Relaxed structures: SnZnO2

In SnZnO2, every Sn atom was replaced by Cu or Pt. Each began in the structure of SnZnO2, and the atoms and the lattice relaxed within its symmetry.

CuZnO2 (P4/nmm), unstable to distortion according to a learned potential, relaxed in rev-vdW-DF2 (VASP):
{"group": "P4/nmm", "origin": 2, "cell": {"a": 3.896, "c": 6.506}, "sites": [["Cu", "2c", 0.25, 0.25, 0.213], ["O", "4f", 0.25, 0.75, 0.2553], ["Zn", "2c", 0.25, 0.25, 0.6785]]}

CuZnO2 (P4/nmm), held on the lattice of SnZnO2, relaxed in rev-vdW-DF2 (VASP):
{"group": "P4/nmm", "origin": 2, "cell": {"a": 3.886, "c": 8.006}, "sites": [["Cu", "2c", 0.25, 0.25, 0.2615], ["O", "4f", 0.25, 0.75, 0.2934], ["Zn", "2c", 0.25, 0.25, 0.6555]]}
